Relaxed structures: NbRu3Al2

In NbRu3Al2, one Al atom in 8 was replaced by Zn or Ga. All runs used one cell of 24 atoms, in which the atoms and the lattice relaxed.

NbRu3Al2 (P4/mmm), relaxed in r2SCAN:
{"group": "P4/mmm", "cell": {"a": 3.074, "c": 9.017}, "sites": [["Al", "2g", 0, 0, 0.3436], ["Nb", "1a", 0, 0, 0], ["Ru", "1d", 0.5, 0.5, 0.5], ["Ru", "2h", 0.5, 0.5, 0.1708]]}

NbRu3Al2 (P4/mmm), relaxed in r2SCAN+D3(BJ):
{"group": "P4/mmm", "cell": {"a": 3.06, "c": 8.977}, "sites": [["Al", "2g", 0, 0, 0.3436], ["Nb", "1a", 0, 0, 0], ["Ru", "1d", 0.5, 0.5, 0.5], ["Ru", "2h", 0.5, 0.5, 0.1713]]}

NbRu3Al2 (P4/mmm), relaxed in HSE06:
{"group": "P4/mmm", "cell": {"a": 3.058, "c": 9.002}, "sites": [["Al", "2g", 0, 0, 0.3436], ["Nb", "1a", 0, 0, 0], ["Ru", "1d", 0.5, 0.5, 0.5], ["Ru", "2h", 0.5, 0.5, 0.1697]]}

Zn substituting for Al in NbRu3Al2 (P4/mmm), 1 in 8, relaxed in r2SCAN:
{"group": "I4mm", "cell": {"a": 6.156, "c": 17.99}, "sites": [["Al", "2a", 0, 0, 0.3281], ["Al", "2a", 0, 0, 0.6723], ["Al", "2a", 0, 0, 0.8279], ["Al", "4b", 0, 0.5, 0.1718], ["Al", "4b", 0, 0.5, 0.3284], ["Nb", "2a", 0, 0, 0.0009], ["Nb", "2a", 0, 0, 0.5], ["Nb", "4b", 0, 0.5, 0.0001], ["Ru", "8c", 0.2485, 0.2485, 0.5856], ["Ru", "8c", 0.2495, 0.2495, 0.9145], ["Ru", "8c", 0.25, 0.25, 0.2501], ["Zn", "2a", 0, 0, 0.1694]]}

Zn substituting for Al in NbRu3Al2 (P4/mmm), 1 in 8, relaxed in PBEsol:
{"group": "I4mm", "cell": {"a": 6.131, "c": 17.91}, "sites": [["Al", "2a", 0, 0, 0.3283], ["Al", "2a", 0, 0, 0.672], ["Al", "2a", 0, 0, 0.8284], ["Al", "4b", 0, 0.5, 0.1714], ["Al", "4b", 0, 0.5, 0.3287], ["Nb", "2a", 0, 0, 0.0011], ["Nb", "2a", 0, 0, 0.4999], ["Nb", "4b", 0, 0.5, 0.0002], ["Ru", "8c", 0.2485, 0.2485, 0.5856], ["Ru", "8c", 0.2495, 0.2495, 0.9145], ["Ru", "8c", 0.2498, 0.2498, 0.25], ["Zn", "2a", 0, 0, 0.1692]]}

Zn substituting for Al in NbRu3Al2 (P4/mmm), 1 in 8, relaxed in r2SCAN+D3(BJ):
{"group": "I4mm", "cell": {"a": 6.129, "c": 17.907}, "sites": [["Al", "2a", 0, 0, 0.3281], ["Al", "2a", 0, 0, 0.6724], ["Al", "2a", 0, 0, 0.8279], ["Al", "4b", 0, 0.5, 0.1718], ["Al", "4b", 0, 0.5, 0.3284], ["Nb", "2a", 0, 0, 0.0009], ["Nb", "2a", 0, 0, 0.5], ["Nb", "4b", 0, 0.5, 0.0002], ["Ru", "8c", 0.2485, 0.2485, 0.5858], ["Ru", "8c", 0.2495, 0.2495, 0.9143], ["Ru", "8c", 0.25, 0.25, 0.25], ["Zn", "2a", 0, 0, 0.1695]]}

Zn substituting for Al in NbRu3Al2 (P4/mmm), 1 in 8, relaxed in HSE06:
{"group": "I4mm", "cell": {"a": 6.128, "c": 17.952}, "sites": [["Al", "2a", 0, 0, 0.3276], ["Al", "2a", 0, 0, 0.6725], ["Al", "2a", 0, 0, 0.8277], ["Al", "4b", 0, 0.5, 0.1721], ["Al", "4b", 0, 0.5, 0.3283], ["Nb", "2a", 0, 0, 0.0006], ["Nb", "2a", 0, 0, 0.5], ["Nb", "4b", 0, 0.5, 0.0002], ["Ru", "8c", 0.2483, 0.2483, 0.5847], ["Ru", "8c", 0.2492, 0.2492, 0.7504], ["Ru", "8c", 0.2496, 0.2496, 0.9151], ["Zn", "2a", 0, 0, 0.1696]]}

Ga substituting for Al in NbRu3Al2 (P4/mmm), 1 in 8, relaxed in r2SCAN:
{"group": "I4mm", "cell": {"a": 6.153, "c": 18.022}, "sites": [["Al", "2a", 0, 0, 0.3288], ["Al", "2a", 0, 0, 0.6722], ["Al", "2a", 0, 0, 0.8281], ["Al", "4b", 0, 0.5, 0.1719], ["Al", "4b", 0, 0.5, 0.3282], ["Ga", "2a", 0, 0, 0.1709], ["Nb", "2a", 0, 0, 0.0002], ["Nb", "2a", 0, 0, 0.5], ["Nb", "4b", 0, 0.5, 0.4998], ["Ru", "8c", 0.2495, 0.2495, 0.5854], ["Ru", "8c", 0.2496, 0.2496, 0.2499], ["Ru", "8c", 0.2497, 0.2497, 0.9146]]}

Ga substituting for Al in NbRu3Al2 (P4/mmm), 1 in 8, relaxed in PBEsol:
{"group": "I4mm", "cell": {"a": 6.13, "c": 17.939}, "sites": [["Al", "2a", 0, 0, 0.3292], ["Al", "2a", 0, 0, 0.6718], ["Al", "2a", 0, 0, 0.8284], ["Al", "4b", 0, 0.5, 0.1715], ["Al", "4b", 0, 0.5, 0.3285], ["Ga", "2a", 0, 0, 0.1706], ["Nb", "2a", 0, 0, 0.0003], ["Nb", "2a", 0, 0, 0.4999], ["Nb", "4b", 0, 0.5, 0.4999], ["Ru", "8c", 0.2495, 0.2495, 0.2499], ["Ru", "8c", 0.2496, 0.2496, 0.5855], ["Ru", "8c", 0.2497, 0.2497, 0.9146]]}

Ga substituting for Al in NbRu3Al2 (P4/mmm), 1 in 8, relaxed in r2SCAN+D3(BJ):
{"group": "I4mm", "cell": {"a": 6.126, "c": 17.943}, "sites": [["Al", "2a", 0, 0, 0.3288], ["Al", "2a", 0, 0, 0.6722], ["Al", "2a", 0, 0, 0.8281], ["Al", "4b", 0, 0.5, 0.1719], ["Al", "4b", 0, 0.5, 0.3282], ["Ga", "2a", 0, 0, 0.1709], ["Nb", "2a", 0, 0, 0.0002], ["Nb", "2a", 0, 0, 0.5], ["Nb", "4b", 0, 0.5, 0.4998], ["Ru", "8c", 0.2495, 0.2495, 0.5857], ["Ru", "8c", 0.2496, 0.2496, 0.2499], ["Ru", "8c", 0.2497, 0.2497, 0.9144]]}

Ga substituting for Al in NbRu3Al2 (P4/mmm), 1 in 8, relaxed in HSE06:
{"group": "I4mm", "cell": {"a": 6.121, "c": 18.0}, "sites": [["Al", "2a", 0, 0, 0.3288], ["Al", "2a", 0, 0, 0.6721], ["Al", "2a", 0, 0, 0.828], ["Al", "4b", 0, 0.5, 0.1719], ["Al", "4b", 0, 0.5, 0.3282], ["Ga", "2a", 0, 0, 0.1708], ["Nb", "2a", 0, 0, 0.0001], ["Nb", "2a", 0, 0, 0.5], ["Nb", "4b", 0, 0.5, 0.4998], ["Ru", "8c", 0.2495, 0.2495, 0.5848], ["Ru", "8c", 0.2498, 0.2498, 0.9152], ["Ru", "8c", 0.2499, 0.2499, 0.25]]}
